Relaxed structures: TaNbN2

In TaNbN2, every N atom was replaced by C or P. Each began in the structure of TaNbN2, and the atoms and the lattice relaxed within its symmetry.

TaNbC2 (P-6), relaxed in r2SCAN (VASP):
{"group": "P-6", "cell": {"a": 5.313, "c": 6.006}, "sites": [["C", "6l", 0.0681, 0.3336, 0.2458], ["Nb", "1a", 0, 0, 0], ["Nb", "1b", 0, 0, 0.5], ["Nb", "1d", "1/3", "2/3", 0.5], ["Ta", "1c", "1/3", "2/3", 0], ["Ta", "2i", "2/3", "1/3", 0.2683]]}

TaNbP2 (P-6), unstable to distortion according to a learned potential, relaxed in r2SCAN (VASP):
{"group": "P-6", "cell": {"a": 6.177, "c": 6.557}, "sites": [["Nb", "1a", 0, 0, 0], ["Nb", "1b", 0, 0, 0.5], ["Nb", "1d", "1/3", "2/3", 0.5], ["P", "6l", 0.0528, 0.3339, 0.25], ["Ta", "1c", "1/3", "2/3", 0], ["Ta", "2i", "2/3", "1/3", 0.2105]]}

TaNbC2 (P-6), held on the lattice of TaNbN2, relaxed in r2SCAN (VASP):
{"group": "P-6", "cell": {"a": 5.218, "c": 5.829}, "sites": [["C", "6l", 0.0698, 0.3333, 0.2469], ["Nb", "1a", 0, 0, 0], ["Nb", "1b", 0, 0, 0.5], ["Nb", "1d", "1/3", "2/3", 0.5], ["Ta", "1c", "1/3", "2/3", 0], ["Ta", "2i", "2/3", "1/3", 0.2644]]}

TaNbC2 (P-6), held on the lattice of TaNbN2, relaxed in PBE (CP2K):
{"group": "P-6", "cell": {"a": 5.223, "c": 5.843}, "sites": [["C", "6l", 0.0686, 0.334, 0.247], ["Nb", "1a", 0, 0, 0], ["Nb", "1b", 0, 0, 0.5], ["Nb", "1d", "1/3", "2/3", 0.5], ["Ta", "1c", "1/3", "2/3", 0], ["Ta", "2i", "2/3", "1/3", 0.2614]]}
